Relaxed structures: Zr3TiO8

In Zr3TiO8, every O atom was replaced by S or Se. Each began in the structure of Zr3TiO8, and the atoms and the lattice relaxed within its symmetry.

Zr3TiO8 (Amm2), unstable to distortion according to a learned potential, relaxed in PBE:
{"group": "Amm2", "cell": {"a": 3.582, "b": 7.111, "c": 10.606}, "sites": [["O", "2b", 0.5, 0, 0.1588], ["O", "2b", 0.5, 0, 0.4042], ["O", "2b", 0.5, 0, 0.6535], ["O", "2b", 0.5, 0, 0.9194], ["O", "4d", 0, 0.2376, 0.0878], ["O", "4d", 0, 0.2453, 0.8437], ["Ti", "2a", 0, 0, 0.0004], ["Zr", "2a", 0, 0, 0.4993], ["Zr", "4e", 0.5, 0.2469, 0.2506]]}

Zr3TiS8 (Amm2), relaxed in PBE:
{"group": "Amm2", "cell": {"a": 4.303, "b": 8.864, "c": 12.709}, "sites": [["S", "2b", 0.5, 0, 0.1476], ["S", "2b", 0.5, 0, 0.3947], ["S", "2b", 0.5, 0, 0.6504], ["S", "2b", 0.5, 0, 0.9108], ["S", "4d", 0, 0.2272, 0.8517], ["S", "4d", 0, 0.2438, 0.0966], ["Ti", "2a", 0, 0, 0.9991], ["Zr", "2a", 0, 0, 0.5043], ["Zr", "4e", 0.5, 0.2474, 0.2483]]}
